Computed properties of InAlTe3 (P21/m)

InAlTe3 was built from BiAlTe3 (P21/m) by replacing Bi by In.

Method
The geometry is from r2SCAN (our DFT code, 500 eV cutoff) under symmetry constraints. Values from the hybrid HSE06 (VASP) and PBEsol (our DFT code) follow a separate relaxation.

Computing times, on virtual CPUs of a shared Intel Xeon server
Method | k-points | One run
r2SCAN (our DFT code) | 3×6×3 | 2.1 min on 1 CPU
r2SCAN (VASP) | 3×6×3 | not given
PBEsol (our DFT code) | 3×6×3 | 76 s on 1 CPU
SCAN (VASP) | 3×6×3 | not given
SCAN0 (VASP) | 2×4×1 | not given
HSE06 (VASP) | 2×4×2 | not given
One run is the wall time to compute the 10-atom cell from scratch, at fixed geometry with those k-points, plus any analysis of its bands, orbitals and charges, which differs between methods. Semilocal runs correct the energies, forces and stresses of HSE06 (VASP) for a coarse k-mesh, and a single run's time leaves them out.

The cell's proportions changed by 27% as it relaxed. Spin-orbit coupling is left out of the properties listed below, though the crystal holds Te. The HSE06 k-mesh is coarse, which can put its gap about 0.05 eV off.

Structure
The crystal is monoclinic (P21/m). Its primitive cell in extended XYZ format, in Å:
10
Lattice="8.4881 0 -0.8324 0 4.1489 0 -1.3808 0 10.6092" pbc="T T T"
Al 3.277 3.112 6.202
Al 3.83 1.037 3.575
Te -0.716 3.112 8.77
Te 7.823 1.037 1.007
Te 3.749 3.112 8.707
Te 3.358 1.037 1.07
Te 5.301 3.112 4.434
Te 1.806 1.037 5.343
In 1.221 3.112 0.961
In 5.887 1.037 8.815

Stability
At 0 K, r2SCAN finds no imaginary vibration at the zone centre, though PBEsol finds a vibration that is very soft or unstable.

Properties
Property | r2SCAN | HSE06 | PBEsol
Band gap (eV) | 0.85 | 1.24 | 0.44
Formation energy (eV/atom) | −0.461 | −0.463 | −0.285
Volume per atom (Å³) | 36.88 | 38.03 | 34.34
Bulk modulus (GPa) | n/a | n/a | 15
Harmonic-mean electron mass (m_e) | 0.536 | 0.546 | 0.455
Harmonic-mean hole mass (m_e) | n/a | 0.56 | 0.50

In r2SCAN the gap is indirect; the valence edge is mainly Te p; the conduction edge is mainly Te p and In s. SCAN0 typically makes a semiconductor's gap 0.7 eV too wide. The hybrid SCAN0 in the program VASP disagrees on the band gap, giving 1.90 eV. The machine-learned potential PET-OMAD-S+D3(BJ) disagrees on the volume per atom, giving 30.66 Å³.